Relaxed structures: MnCoPd3Ni3

In MnCoPd3Ni3, every Ni atom was replaced by Fe or Cu. Each began in the structure of MnCoPd3Ni3, and the atoms and the lattice relaxed within its symmetry.

MnCoPd3Fe3 (P-4m2), spin-polarized, relaxed in PBE (VASP):
{"group": "P-4m2", "cell": {"a": 3.752, "c": 7.712}, "sites": [["Co", "1d", 0, 0, 0.5], ["Fe", "1c", 0.5, 0.5, 0.5], ["Fe", "2g", 0, 0.5, 0.7268], ["Mn", "1a", 0, 0, 0], ["Pd", "1b", 0.5, 0.5, 0], ["Pd", "2g", 0, 0.5, 0.2608]]}

MnCoPd3Cu3 (P-4m2), spin-polarized, relaxed in PBE (VASP):
{"group": "P-4m2", "cell": {"a": 3.8, "c": 7.528}, "sites": [["Co", "1d", 0, 0, 0.5], ["Cu", "1c", 0.5, 0.5, 0.5], ["Cu", "2g", 0, 0.5, 0.7379], ["Mn", "1a", 0, 0, 0], ["Pd", "1b", 0.5, 0.5, 0], ["Pd", "2g", 0, 0.5, 0.2648]]}
